Cubic CoNi3Al8 from first principles

This crystal was derived from CoSi2 (Fm-3m) by replacing Si by Al, then replacing 75% of the Co by Ni in an ordered pattern.

How was it computed?
Structure relaxed by r2SCAN in our DFT code. Relaxed separately: the hybrid HSE06 (our DFT code), PBEsol (our DFT code) and the machine-learned potential PET-OMat-S.

Computing times, on virtual CPUs of a shared AMD EPYC server
Method | k-points | One run
r2SCAN (our DFT code) | 6×6×6 | 25 s on 1 CPU
r2SCAN (VASP) | 6×6×6 | not given
PBEsol (our DFT code) | 6×6×6 | 27 s on 1 CPU
HSE06 (our DFT code) | 6×6×6 | 48 s on 6 CPUs
PET-OMat-S | n/a | under 1 s on 1 CPU
One run is the wall time to compute the 12-atom cell from scratch, at fixed geometry with those k-points, plus any analysis of its bands, orbitals and charges, which differs between methods.

The properties listed below are for a state with no moment on Co or Ni. HSE06 tends to make a metal's bands too wide and its moments too large, so a GGA is often nearer to measurement. The density of states is a broadened average over interpolated bands, and can be 20% or more from the value at the Fermi level itself.

What does the calculation predict?
Property | Method and value
Formation energy (eV/atom) | r2SCAN gives −0.389, HSE06 gives −0.378, PBEsol gives −0.400, PET-OMat-S gives −0.407
Volume per atom (Å³) | r2SCAN gives 14.90, HSE06 gives 14.86, PBEsol gives 14.84, PET-OMat-S gives 15.19
Bulk modulus (GPa) | HSE06 gives 122, PBEsol gives 122, PET-OMat-S gives 107
Density of states within 0.4 eV of E_F (states/eV per atom) | r2SCAN gives 0.50, HSE06 gives 0.40, PBEsol gives 0.51
Shear modulus (GPa) | HSE06 gives 49, PET-OMat-S gives 40
Debye temperature from elasticity (K) | HSE06 gives 464, PET-OMat-S gives 419

It has no band gap in r2SCAN. It has none in HSE06 either.

What is known of its stability?
At 0 K, r2SCAN finds no imaginary vibration at the zone centre.

Where are the atoms?
The crystal is cubic, Pm-3m (No. 221), with a = 5.633 Å. Its sites are Al 8g (0.252, 0.252, 0.252); Ni 3d (0, 0, 1/2); Co 1b (1/2, 1/2, 1/2).